Trigonal Ga5AlP2Sb4 from first principles

The starting structure is that of GaSb (F-43m), with 1/3 of the Sb replaced by P and 1/6 of the Ga replaced by Al in one ordered arrangement.

How was it computed?
Structure relaxed by r2SCAN in our DFT code. Relaxed separately: PBEsol (our DFT code).

Computing times, on virtual CPUs of a shared AMD EPYC server
Method | k-points | One run
r2SCAN (our DFT code) | 9×9×2 | 1.8 min on 1 CPU
PBEsol (our DFT code) | 9×9×2 | 66 s on 1 CPU
rSCAN (VASP) | 9×9×2 | not given
r2SCAN50 (our DFT code) | 4×4×1 | 1.9 min on 2 CPUs
HSE06 (our DFT code) | 9×9×2 | 64 s on 8 CPUs
One run is the wall time to compute the 12-atom cell from scratch, at fixed geometry with those k-points, plus any analysis of its bands, orbitals and charges, which differs between methods. Semilocal runs correct the energies, forces and stresses of r2SCAN50 (our DFT code) for a coarse k-mesh, and a single run's time leaves them out.

The formation energy's elemental references include orthorhombic P. The hardness isn't simulated, but is estimated as 0.151 times the shear modulus, by Teter's empirical rule. In tests on known covalent crystals, that was typically within 20% of the measured hardness, and at times 50% off. It leaves out the hardening of real samples by alloying, dopants and other defects.

Where are the atoms?
data_Ga5AlP2Sb4
_symmetry_space_group_name_H-M 'P3m1'
_symmetry_Int_Tables_number 156
_cell_length_a 4.189
_cell_length_b 4.189
_cell_length_c 20.539
_cell_angle_alpha 90
_cell_angle_beta 90
_cell_angle_gamma 120
loop_
_atom_site_label
_atom_site_fract_x
_atom_site_fract_y
_atom_site_fract_z
Al1 0.3333 0.6667 0.6665
P1 0.3333 0.6667 0.051
P2 0.6667 0.3333 0.1998
Ga1 0 0 0.0182
Ga2 0.3333 0.6667 0.1664
Ga3 0.6667 0.3333 0.3146
Ga4 0 0 0.4896
Ga5 0.6667 0.3333 0.8428
Sb1 0 0 0.3614
Sb2 0.3333 0.6667 0.5367
Sb3 0.6667 0.3333 0.7142
Sb4 0 0 0.8889

What does the calculation predict?
Property | Method and value
Formation energy (eV/atom) | r2SCAN gives −0.260, PBEsol gives −0.148
Volume per atom (Å³) | r2SCAN gives 26.00, PBEsol gives 25.74
Bulk modulus (GPa) | PBEsol gives 59
Vickers hardness estimate (GPa) | PBEsol gives 5.0

It has no band gap in r2SCAN. r2SCAN50 typically makes a semiconductor's gap 2.2 eV too wide. The hybrid r2SCAN50 in our DFT code disagrees on the band gap, giving 2.31 eV. TM in the program VASP has no result, as its relaxation didn't settle in 14 steps.

What is known of its stability?
At 0 K, r2SCAN finds no imaginary vibration at the zone centre.